Crystal record: HgPbO3 (R3c)

This crystal was built from ZnPbO3 (R3c) by replacing Zn by Hg.

Method
r2SCAN: meta-GGA DFT (our DFT code), gave the structure
PBEsol: plane-wave DFT (our DFT code), relaxed for itself
MACE-MPA-0: machine-learned potential, relaxed for itself
AM05: plane-wave DFT (Quantum ESPRESSO), relaxed for itself

Computing times, on virtual CPUs of a shared AMD EPYC server
Method | k-points | One run
r2SCAN (our DFT code) | 6×6×6 | 59 s on 1 CPU
r2SCAN (VASP) | 6×6×6 | not given
PBEsol (our DFT code) | 6×6×6 | 33 s on 1 CPU
AM05 (Quantum ESPRESSO) | 6×6×6 | not given
TM (VASP) | 6×6×6 | not given
MACE-MPA-0 | n/a | under 1 s on 1 CPU
One run is the wall time to compute the 10-atom cell from scratch, at fixed geometry with those k-points, plus any analysis of its bands, orbitals and charges, which differs between methods.

Structure
Trigonal, R3c (No. 161, hexagonal axes), with a = 5.791 Å, c = 14.543 Å
O 18b (0.0058, 0.3819, 0.2598)
Hg 6a (0, 0, 0.2525)
Pb 6a (0, 0, 0.0062)

Hg has 3 O at 2.20 Å; Pb has 6 O at 2.17 to 2.19 Å.

Properties
Property | r2SCAN | PBEsol | MACE-MPA-0 | AM05
Formation energy (eV/atom) | −0.709 | −0.647 | −0.748 | −0.572
Volume per atom (Å³) | 14.08 | 14.07 | 14.79 | 14.20
Bulk modulus (GPa) | n/a | 124 | 107 | n/a
Shear modulus (GPa) | n/a | 44 | 40 | n/a
Debye temperature from elasticity (K) | n/a | 281 | 268 | n/a

It has no band gap in r2SCAN. Local-orbital LDA in the program SIESTA disagrees on the formation energy, giving −1.082 eV/atom. The hybrid HSE06 in our DFT code has no result, as its electronic state failed the program's own checks. The hybrid HSE06 in the program VASP has no result, as it failed a test of convergence.

Stability
At 0 K, r2SCAN finds no imaginary vibration at the zone centre.